Relaxed structures: AgCuMn2Sb2

In AgCuMn2Sb2, one Sb atom in 8 was replaced by Se or Te. All runs used one cell of 24 atoms, in which the atoms and the lattice relaxed.

AgCuMn2Sb2 (P-4m2), spin-polarized, relaxed in PBEsol (VASP):
{"group": "P-4m2", "cell": {"a": 3.956, "c": 6.753}, "sites": [["Ag", "1c", 0.5, 0.5, 0.5], ["Cu", "1d", 0, 0, 0.5], ["Mn", "2g", 0, 0.5, 0.8143], ["Sb", "2g", 0, 0.5, 0.2061]]}

Se substituting for Sb in AgCuMn2Sb2 (P-4m2), 1 in 8, spin-polarized, relaxed in PBEsol (VASP):
24
Lattice="0 7.7706 0 -7.8268 0 0 3.9134 3.8853 6.8855" pbc="T T T"
Mn -3.913 1.943 1.139
Mn 0 1.943 1.313
Mn 0 5.828 1.26
Sb -5.871 3.887 1.39
Sb -1.956 3.887 1.39
Mn -3.913 5.828 1.43
Sb -5.871 7.769 1.39
Sb -1.956 7.769 1.39
Cu -5.815 1.943 3.309
Cu -2.012 1.943 3.309
Ag 0 3.765 3.44
Ag 0 7.891 3.44
Ag -3.913 3.89 3.474
Cu -1.948 5.828 3.465
Cu 1.948 5.828 3.465
Ag -3.913 7.766 3.474
Sb 0 5.828 5.373
Sb -3.913 5.828 5.493
Sb -3.913 9.713 5.474
Mn -1.852 3.762 5.577
Mn 1.852 3.762 5.577
Mn -1.852 7.894 5.577
Mn 1.852 7.894 5.577
Se 0 9.713 5.899

Te substituting for Sb in AgCuMn2Sb2 (P-4m2), 1 in 8, spin-polarized, relaxed in PBEsol (VASP):
24
Lattice="0 7.8497 0 -7.9435 0 0 3.9718 3.9248 6.8206" pbc="T T T"
Mn -3.972 1.962 1.105
Mn 0 1.962 1.19
Sb -5.949 3.951 1.352
Sb -1.994 3.951 1.352
Sb -5.949 7.824 1.352
Sb -1.994 7.824 1.352
Mn 0 5.887 1.562
Mn -3.972 5.887 1.705
Cu -5.934 1.962 3.171
Cu -2.009 1.962 3.171
Ag 0 3.712 3.427
Cu -1.98 5.887 3.438
Cu 1.98 5.887 3.438
Ag 0 8.063 3.427
Ag -3.972 3.743 3.454
Ag -3.972 8.032 3.454
Sb -3.972 5.887 5.319
Sb 0 5.887 5.261
Mn -1.971 3.909 5.462
Mn 1.971 3.909 5.462
Mn -1.971 7.866 5.462
Mn 1.971 7.866 5.462
Sb -3.972 9.812 5.627
Te 0 9.812 5.842
